Relaxed structures: HfZrO4

Biaxial strain was applied to HfZrO4 in the (001) plane. Positive strain is tensile. The atoms and the rest of the lattice relaxed, so that the only stress is the imposed one.

HfZrO4 (P-4m2), -0.75% biaxial strain in the (001) plane, relaxed in PBE (VASP):
{"group": "P-4m2", "cell": {"a": 3.578, "c": 5.272}, "sites": [["Hf", "1a", 0, 0, 0], ["O", "2g", 0, 0.5, 0.1932], ["O", "2g", 0, 0.5, 0.6973], ["Zr", "1c", 0.5, 0.5, 0.5]]}

HfZrO4 (P-4m2), -2.25% biaxial strain in the (001) plane, relaxed in PBE (VASP):
{"group": "P-4m2", "cell": {"a": 3.524, "c": 5.313}, "sites": [["Hf", "1a", 0, 0, 0], ["O", "2g", 0, 0.5, 0.1946], ["O", "2g", 0, 0.5, 0.6987], ["Zr", "1c", 0.5, 0.5, 0.5]]}

HfZrO4 (P-4m2), -2.25% biaxial strain in the (001) plane, other dimensions held, relaxed in PBE (VASP):
{"group": "P-4m2", "cell": {"a": 3.524, "c": 5.255}, "sites": [["Hf", "1a", 0, 0, 0], ["O", "2g", 0, 0.5, 0.1981], ["O", "2g", 0, 0.5, 0.7022], ["Zr", "1c", 0.5, 0.5, 0.5]]}
